Relaxed structures: IrAg2Zn8

Films of IrAg2Zn8 with (001) faces were cut to different thicknesses. Each has the bulk's composition, and bare surfaces. Indices refer to the conventional cell of the ordered crystal (Immm). The in-plane lattice was held at the bulk's, and all atoms relaxed.

IrAg2Zn8 (Immm), relaxed in r2SCAN+D3(BJ)-ATM:
{"group": "Immm", "cell": {"a": 4.19, "b": 6.757, "c": 11.435}, "sites": [["Ag", "4i", 0, 0, 0.2954], ["Ir", "2a", 0, 0, 0], ["Zn", "4h", 0, 0.2105, 0.5], ["Zn", "4j", 0, 0.5, 0.3513], ["Zn", "8l", 0, 0.2945, 0.1393]]}

The (001) surface of IrAg2Zn8 (Immm), 5.7 Å film, relaxed in r2SCAN:
11
Lattice="4.1965 0 0 0 6.7868 0 0 0 17.7007" pbc="T T F"
Ag 0 0 6.58
Zn 2.098 1.464 7.16
Zn 2.098 5.323 7.16
Zn 0 3.393 7.266
Zn 0 1.373 8.85
Ir 2.098 3.393 8.85
Zn 0 5.413 8.85
Zn 0 3.393 10.435
Zn 2.098 1.464 10.54
Zn 2.098 5.323 10.54
Ag 0 0 11.121

The (001) surface of IrAg2Zn8 (Immm), 5.7 Å film, relaxed in PBEsol:
11
Lattice="4.189 0 0 0 6.7584 0 0 0 17.7007" pbc="T T F"
Ag 0 0 6.596
Zn 2.095 1.435 7.185
Zn 2.095 5.323 7.185
Zn 0 3.379 7.262
Zn 0 1.37 8.85
Ir 2.095 3.379 8.85
Zn 0 5.388 8.85
Zn 0 3.379 10.438
Zn 2.095 1.435 10.516
Zn 2.095 5.323 10.516
Ag 0 0 11.105

The (001) surface of IrAg2Zn8 (Immm), 11.4 Å film, relaxed in r2SCAN:
22
Lattice="4.1965 0 0 0 6.7868 0 0 0 23.3789" pbc="T T F"
Ag 0 0 6.539
Zn 2.098 1.449 7.117
Zn 2.098 5.338 7.117
Zn 0 3.393 7.237
Zn 0 1.413 8.812
Ir 2.098 3.393 8.811
Zn 0 5.374 8.812
Zn 2.098 1.413 10.414
Zn 2.098 5.373 10.414
Zn 0 3.393 10.522
Ag 0 0 11.147
Ag 2.098 3.393 12.232
Zn 2.098 0 12.857
Zn 0 1.98 12.965
Zn 0 4.807 12.965
Ir 0 0 14.568
Zn 2.098 1.981 14.567
Zn 2.098 4.806 14.567
Zn 2.098 0 16.141
Zn 0 1.944 16.262
Zn 0 4.842 16.262
Ag 2.098 3.393 16.84

The (001) surface of IrAg2Zn8 (Immm), 11.4 Å film, relaxed in PBEsol:
22
Lattice="4.189 0 0 0 6.7584 0 0 0 23.3789" pbc="T T F"
Ag 0 0 6.59
Zn 2.095 1.425 7.174
Zn 2.095 5.334 7.174
Zn 0 3.379 7.278
Ir 2.095 3.379 8.841
Zn 0 1.396 8.853
Zn 0 5.363 8.853
Zn 2.095 1.382 10.421
Zn 2.095 5.376 10.421
Zn 0 3.379 10.532
Ag 0 0 11.188
Ag 2.095 3.379 12.191
Zn 2.095 0 12.847
Zn 0 1.997 12.957
Zn 0 4.761 12.957
Ir 0 0 14.537
Zn 2.095 1.984 14.526
Zn 2.095 4.775 14.526
Zn 2.095 0 16.101
Zn 0 1.955 16.205
Zn 0 4.804 16.205
Ag 2.095 3.379 16.789

The (001) surface of IrAg2Zn8 (Immm), 17.0 Å film, relaxed in r2SCAN:
33
Lattice="4.1965 0 0 0 6.7868 0 0 0 29.057" pbc="T T F"
Ag 0 0 6.508
Zn 2.098 1.45 7.084
Zn 2.098 5.337 7.084
Zn 0 3.393 7.197
Zn 0 1.415 8.787
Ir 2.098 3.393 8.759
Zn 0 5.372 8.787
Zn 2.098 1.432 10.39
Zn 2.098 5.355 10.39
Zn 0 3.393 10.495
Ag 0 0 11.102
Ag 2.098 3.393 12.219
Zn 2.098 0 12.807
Zn 0 1.98 12.914
Zn 0 4.806 12.914
Ir 0 0 14.528
Zn 2.098 1.927 14.528
Zn 2.098 4.86 14.528
Zn 0 1.98 16.143
Zn 0 4.806 16.143
Zn 2.098 0 16.25
Ag 2.098 3.393 16.838
Ag 0 0 17.955
Zn 0 3.393 18.562
Zn 2.098 1.432 18.667
Zn 2.098 5.355 18.667
Zn 0 1.415 20.27
Ir 2.098 3.393 20.298
Zn 0 5.372 20.27
Zn 0 3.393 21.86
Zn 2.098 1.45 21.973
Zn 2.098 5.337 21.973
Ag 0 0 22.549

The (001) surface of IrAg2Zn8 (Immm), 17.0 Å film, relaxed in PBEsol:
33
Lattice="4.189 0 0 0 6.7584 0 0 0 29.057" pbc="T T F"
Ag 0 0 6.597
Zn 2.095 1.426 7.179
Zn 2.095 5.332 7.179
Zn 0 3.379 7.276
Ir 2.095 3.379 8.833
Zn 0 1.395 8.865
Zn 0 5.363 8.865
Zn 2.095 1.39 10.429
Zn 2.095 5.368 10.429
Zn 0 3.379 10.538
Ag 0 0 11.198
Ag 2.095 3.379 12.201
Zn 2.095 0 12.852
Zn 0 2.005 12.951
Zn 0 4.754 12.951
Ir 0 0 14.528
Zn 2.095 1.956 14.528
Zn 2.095 4.802 14.528
Zn 0 2.005 16.106
Zn 0 4.754 16.106
Zn 2.095 0 16.205
Ag 2.095 3.379 16.856
Ag 0 0 17.859
Zn 0 3.379 18.519
Zn 2.095 1.39 18.628
Zn 2.095 5.368 18.628
Zn 0 1.395 20.192
Ir 2.095 3.379 20.224
Zn 0 5.363 20.192
Zn 0 3.379 21.781
Zn 2.095 1.426 21.878
Zn 2.095 5.332 21.878
Ag 0 0 22.46

The (001) surface of IrAg2Zn8 (Immm), 17.0 Å film, relaxed in r2SCAN+D3(BJ)-ATM:
33
Lattice="4.1888 0 0 0 6.7572 0 0 0 29.057" pbc="T T F"
Ag 0 0 6.536
Zn 2.094 1.443 7.114
Zn 2.094 5.314 7.114
Zn 0 3.379 7.223
Zn 0 1.404 8.814
Ir 2.094 3.379 8.791
Zn 0 5.354 8.814
Zn 2.094 1.411 10.405
Zn 2.094 5.346 10.405
Zn 0 3.379 10.512
Ag 0 0 11.135
Ag 2.094 3.379 12.214
Zn 2.094 0 12.822
Zn 0 1.984 12.928
Zn 0 4.773 12.928
Ir 0 0 14.528
Zn 2.094 1.931 14.528
Zn 2.094 4.826 14.528
Zn 0 1.984 16.129
Zn 0 4.773 16.129
Zn 2.094 0 16.235
Ag 2.094 3.379 16.843
Ag 0 0 17.922
Zn 0 3.379 18.545
Zn 2.094 1.411 18.652
Zn 2.094 5.346 18.652
Zn 0 1.404 20.243
Zn 0 5.354 20.243
Ir 2.094 3.379 20.266
Zn 0 3.379 21.834
Zn 2.094 1.443 21.943
Zn 2.094 5.314 21.943
Ag 0 0 22.521
